TiTa2V3C3 (P3m1)

The starting structure is that of Ta2C (P-3m1), with 1/2 of the Ta replaced by V and 1/6 of the Ta replaced by Ti in one ordered arrangement.

Method
The DFT code relaxed the cell in r2SCAN, with the DFT code's soft PAW datasets, plane waves to 500 eV, Gaussian smearing of 0.1 eV. A copy was also relaxed with the hybrid HSE06, PBEsol and the machine-learned potential PET-OMat-S.

Computing times, on virtual CPUs of a shared Intel Xeon server
Method | k-points | One run
r2SCAN | 13×13×3 | 2.2 min on 1 CPU
PBEsol | 13×13×3 | 83 s on 1 CPU
r2SCAN+SOC | 13×13×3 | 2.7 min on 2 CPUs
HSE06 | 12×12×3 | 1.9 min on 6 CPUs
PET-OMat-S | n/a | under 1 s on 1 CPU
One run is the wall time to compute the 9-atom cell from scratch, at fixed geometry with those k-points, plus any analysis of its bands, orbitals and charges, which differs between methods.

The formation energy's elemental references include diamond-cubic C. HSE06 tends to make a metal's bands too wide and its moments too large, so a GGA is often nearer to measurement. The density of states is a broadened average over interpolated bands, and can be 20% or more from the value at the Fermi level itself.

Properties
Property | Method and value
Formation energy (eV/atom) | r2SCAN gives −0.621, HSE06 gives −0.660, PBEsol gives −0.554, PET-OMat-S gives −0.537
Volume per atom (Å³) | r2SCAN gives 12.20, HSE06 gives 12.01, PBEsol gives 11.98, PET-OMat-S gives 12.31
Bulk modulus (GPa) | PET-OMat-S gives 205
Density of states at E_F (states/eV per atom) | r2SCAN gives 0.54, HSE06 gives 0.40, PBEsol gives 0.65
Highest phonon at Γ (cm⁻¹) | PBEsol gives 678, PET-OMat-S gives 637

It has no band gap in r2SCAN. It has none in HSE06 either.

Stability
At 0 K, PBEsol finds it unstable, with imaginary vibration at the zone centre (down to 58i cm⁻¹).

Structure
The crystal is trigonal (P3m1). Its primitive cell in extended XYZ format, in Å:
9
Lattice="2.992 0 0 -1.496 2.5912 0 0 0 14.1593" pbc="T T T"
C 0 0 14.121
C 0 0 4.618
C 0 0 9.372
Ti 0 1.727 1.206
V 1.496 0.864 3.538
V 1.496 0.864 8.286
V 1.496 0.864 13.031
Ta 0 1.727 5.936
Ta 0 1.727 10.689